Relaxed structures: HgZnSe2

In HgZnSe2, one Zn atom in 12 (site 4 of 4) was replaced by Ga or Cd. All runs used one cell of 48 atoms, in which the atoms and the lattice relaxed.

Ga substituting for Zn (site 4 of 4) in HgZnSe2 (P3m1), 1 in 12, relaxed in r2SCAN:
{"group": "P31m", "cell": {"a": 7.243, "c": 27.735}, "sites": [["Ga", "1a", 0, 0, 0.3722], ["Hg", "1a", 0, 0, 0.1278], ["Hg", "1a", 0, 0, 0.7464], ["Hg", "2b", "1/3", "2/3", 0.1285], ["Hg", "2b", "1/3", "2/3", 0.7466], ["Hg", "3c", 0, 0.3331, 0.8802], ["Hg", "3c", 0, 0.3335, 0.6125], ["Se", "1a", 0, 0, 0.0334], ["Se", "1a", 0, 0, 0.2837], ["Se", "1a", 0, 0, 0.6505], ["Se", "2b", "1/3", "2/3", 0.0338], ["Se", "2b", "1/3", "2/3", 0.284], ["Se", "2b", "1/3", "2/3", 0.6506], ["Se", "3c", 0, 0.3325, 0.1687], ["Se", "3c", 0, 0.3332, 0.7854], ["Se", "3c", 0, 0.3342, 0.515], ["Se", "3c", 0, 0.6665, 0.9195], ["Se", "3c", 0, 0.667, 0.4], ["Zn", "2b", "1/3", "2/3", 0.3719], ["Zn", "3c", 0, 0.3387, 0.2558], ["Zn", "3c", 0, 0.6661, 0.0071], ["Zn", "3c", 0, 0.668, 0.4906]]}

Ga substituting for Zn (site 4 of 4) in HgZnSe2 (P3m1), 1 in 12, relaxed in PBEsol:
{"group": "P31m", "cell": {"a": 7.207, "c": 27.449}, "sites": [["Ga", "1a", 0, 0, 0.3724], ["Hg", "1a", 0, 0, 0.128], ["Hg", "1a", 0, 0, 0.7465], ["Hg", "2b", "1/3", "2/3", 0.1287], ["Hg", "2b", "1/3", "2/3", 0.7468], ["Hg", "3c", 0, 0.333, 0.8802], ["Hg", "3c", 0, 0.3337, 0.6128], ["Se", "1a", 0, 0, 0.033], ["Se", "1a", 0, 0, 0.283], ["Se", "1a", 0, 0, 0.6504], ["Se", "2b", "1/3", "2/3", 0.0334], ["Se", "2b", "1/3", "2/3", 0.2837], ["Se", "2b", "1/3", "2/3", 0.6507], ["Se", "3c", 0, 0.3325, 0.168], ["Se", "3c", 0, 0.3331, 0.785], ["Se", "3c", 0, 0.3342, 0.5155], ["Se", "3c", 0, 0.6658, 0.4003], ["Se", "3c", 0, 0.6664, 0.9188], ["Zn", "2b", "1/3", "2/3", 0.3721], ["Zn", "3c", 0, 0.3383, 0.256], ["Zn", "3c", 0, 0.6661, 0.0072], ["Zn", "3c", 0, 0.6681, 0.491]]}

Cd substituting for Zn (site 4 of 4) in HgZnSe2 (P3m1), 1 in 12, relaxed in r2SCAN:
{"group": "P31m", "cell": {"a": 7.244, "c": 27.715}, "sites": [["Cd", "1a", 0, 0, 0.3737], ["Hg", "1a", 0, 0, 0.1303], ["Hg", "1a", 0, 0, 0.75], ["Hg", "2b", "1/3", "2/3", 0.1275], ["Hg", "2b", "1/3", "2/3", 0.7447], ["Hg", "3c", 0, 0.3278, 0.6121], ["Hg", "3c", 0, 0.3356, 0.8804], ["Se", "1a", 0, 0, 0.0341], ["Se", "1a", 0, 0, 0.2788], ["Se", "1a", 0, 0, 0.6536], ["Se", "2b", "1/3", "2/3", 0.0324], ["Se", "2b", "1/3", "2/3", 0.2838], ["Se", "2b", "1/3", "2/3", 0.65], ["Se", "3c", 0, 0.3303, 0.5165], ["Se", "3c", 0, 0.3363, 0.1673], ["Se", "3c", 0, 0.3375, 0.7854], ["Se", "3c", 0, 0.6476, 0.4019], ["Se", "3c", 0, 0.6685, 0.9189], ["Zn", "2b", "1/3", "2/3", 0.3724], ["Zn", "3c", 0, 0.336, 0.2556], ["Zn", "3c", 0, 0.6629, 0.4903], ["Zn", "3c", 0, 0.6684, 0.0072]]}

Cd substituting for Zn (site 4 of 4) in HgZnSe2 (P3m1), 1 in 12, relaxed in PBEsol:
{"group": "P31m", "cell": {"a": 7.2, "c": 27.486}, "sites": [["Cd", "1a", 0, 0, 0.3735], ["Hg", "1a", 0, 0, 0.13], ["Hg", "1a", 0, 0, 0.7483], ["Hg", "2b", "1/3", "2/3", 0.1276], ["Hg", "2b", "1/3", "2/3", 0.7457], ["Hg", "3c", 0, 0.3305, 0.6124], ["Hg", "3c", 0, 0.3345, 0.8804], ["Se", "1a", 0, 0, 0.0338], ["Se", "1a", 0, 0, 0.2785], ["Se", "1a", 0, 0, 0.6525], ["Se", "2b", "1/3", "2/3", 0.0323], ["Se", "2b", "1/3", "2/3", 0.2835], ["Se", "2b", "1/3", "2/3", 0.6507], ["Se", "3c", 0, 0.3307, 0.5168], ["Se", "3c", 0, 0.3354, 0.7853], ["Se", "3c", 0, 0.336, 0.1669], ["Se", "3c", 0, 0.6483, 0.4019], ["Se", "3c", 0, 0.6677, 0.9186], ["Zn", "2b", "1/3", "2/3", 0.3726], ["Zn", "3c", 0, 0.3362, 0.2557], ["Zn", "3c", 0, 0.6633, 0.4906], ["Zn", "3c", 0, 0.6682, 0.0073]]}
